Relaxed structures: HfTaS2Te2

Sheets with different numbers of (001) layers were taken from layered HfTaS2Te2, stacked as in the bulk. Indices refer to the conventional cell of the ordered crystal (P2/m). Each sheet stands free in vacuum, and its atoms and in-plane lattice relaxed.

A sheet of HfTaS2Te2 (P2/m), 1 layer, relaxed in PBE+D3(BJ) (GPAW):
6
Lattice="3.5451 0 0 0 6.233 0 0 0 16.9165" pbc="T T F"
Te 1.773 5.142 6.5
S 0 2.103 7.043
Hf 0 0 8.458
Ta 1.773 3.116 8.458
S 0 4.13 9.873
Te 1.773 1.091 10.416

A sheet of HfTaS2Te2 (P2/m), 2 layers, relaxed in PBE+D3(BJ) (GPAW):
12
Lattice="3.5382 0 0 0 6.2192 0 0 0 23.3296" pbc="T T F"
Te 1.769 5.11 6.497
S 0 2.073 7.03
Ta 1.769 3.082 8.447
Hf 0 6.199 8.465
S 0 4.096 9.866
Te 1.769 1.073 10.415
Te 1.769 4.549 12.915
S 0 1.526 13.463
Ta 1.769 2.54 14.883
Hf 0 5.642 14.865
S 0 3.549 16.3
Te 1.769 0.512 16.833
